Orthorhombic Ba2HgAsBi from first principles

The starting structure is a calculated one from the Open Quantum Materials Database.

Method
The geometry is from PBEsol (our DFT code, 420 eV cutoff) under symmetry constraints. Single-point runs followed with the hybrid HISS (our DFT code). Values from the machine-learned potential SevenNet-l3i5+D3(BJ) follow a separate relaxation.

Computing times, on virtual CPUs of a shared AMD EPYC server
Method | k-points | One run
PBEsol (our DFT code) | 5×5×3 | 75 s on 1 CPU
r2SCAN (our DFT code) | 5×5×3 | 56 s on 1 CPU
mTASK (VASP) | 5×5×3 | not given
HISS (our DFT code) | 3×3×2 | 66 s on 2 CPUs
SevenNet-l3i5+D3(BJ) | n/a | under 1 s on 1 CPU
One run is the wall time to compute the 10-atom cell from scratch, at fixed geometry with those k-points, plus any analysis of its bands, orbitals and charges, which differs between methods.

Spin-orbit coupling is left out of the properties listed below, though the crystal holds Bi and Hg. HISS is a doubly range-separated hybrid on PBE, with exact exchange only at middle range.

Structure
data_Ba2HgAsBi
_symmetry_space_group_name_H-M 'Cmc21'
_symmetry_Int_Tables_number 36
_cell_length_a 4.775
_cell_length_b 17.248
_cell_length_c 8.367
_cell_angle_alpha 90
_cell_angle_beta 90
_cell_angle_gamma 90
loop_
_atom_site_label
_atom_site_fract_x
_atom_site_fract_y
_atom_site_fract_z
As1 0 0.1667 0.2456
Ba1 0 0.0319 0.5013
Ba2 0 0.2253 0.8836
Hg1 0 0.592 0.165
Bi1 0 0.4215 0.293

Properties
Band gap (eV): PBEsol gives 0.00, HISS gives 0.28
Formation energy (eV/atom): PBEsol gives −0.861, SevenNet-l3i5+D3(BJ) gives −0.840
Volume per atom (Å³): PBEsol gives 34.46, SevenNet-l3i5+D3(BJ) gives 34.66
Bulk modulus (GPa): PBEsol gives 35, SevenNet-l3i5+D3(BJ) gives 34
Shear modulus (GPa): PBEsol gives 18, SevenNet-l3i5+D3(BJ) gives 15
Debye temperature from elasticity (K): PBEsol gives 159, SevenNet-l3i5+D3(BJ) gives 145

It has no band gap in PBEsol.

Stability
At 0 K, PBEsol finds no imaginary vibration at the zone centre.